Computed properties of Sc6O (P-31m)

The starting structure is a calculated one, made by putting other elements into a structure from the Materials Project or the Crystallography Open Database and relaxing it with the learned potential PET-OMat.

r2SCAN: meta-GGA DFT (our DFT code), gave the structure
PBEsol: plane-wave DFT (our DFT code), relaxed for itself

Computing times, on virtual CPUs of a shared AMD EPYC server
Method | k-points | One run
r2SCAN (our DFT code) | 8×8×8 | 61 s on 1 CPU
PBEsol (our DFT code) | 8×8×8 | 26 s on 1 CPU
MVS (VASP) | 8×8×8 | not given
TPSS (VASP) | 8×8×8 | not given
HSE06 (our DFT code) | 7×7×7 | 38 s on 6 CPUs
HSE12 (our DFT code) | 7×7×7 | 42 s on 6 CPUs
One run is the wall time to compute the 7-atom cell from scratch, at fixed geometry with those k-points, plus any analysis of its bands, orbitals and charges, which differs between methods.

The resistivity is only the part that phonons cause in a perfect, ordered crystal, by the Boltzmann equation with harmonic phonons and no thermal expansion. In tests, half of 74 compounds measured 1.1 to 2 times r2SCAN's value, or 1.2 to 2.1 times PBEsol's, in part from their defects. A quarter measured more, carbides often several times as much, and a few about a third less than was computed. Oxides are less sure: in IrO₂, both functionals give only about a quarter of a clean crystal's value. With a mean free path under about 3 nm a real metal's resistivity begins to saturate. That is left out, and may be why PBEsol puts titanium's and vanadium's about 25% high. Vanadium's is 60% high in r2SCAN, which makes its coupling too strong. The mean over directions is the inverse of the mean conductivity, and is near a polycrystal's value.

Trigonal, P-31m (No. 162), with a = 5.703 Å, c = 5.218 Å
O 1a (0, 0, 0)
Sc 6k (0, 0.3222, 0.246)

At 0 K, r2SCAN finds no imaginary vibration in a supercell of 56 atoms.

Method | Formation energy (eV/atom) | Volume per atom (Å³) | Resistivity from phonons at 300 K (mean over directions), in μΩ cm | Bulk modulus (GPa)
r2SCAN | −0.912 | 20.99 | 72.1 | n/a
PBEsol | −0.875 | 20.14 | 56.2 | 72

It has no band gap in r2SCAN, and the states at the Fermi level are mainly Sc d. It has none in HSE06 or HSE12 either. The machine-learned potential SevenNet-l3i5 disagrees on the bulk modulus, giving 137 GPa. WC in the program GPAW has no result, as it didn't converge within the allowed steps.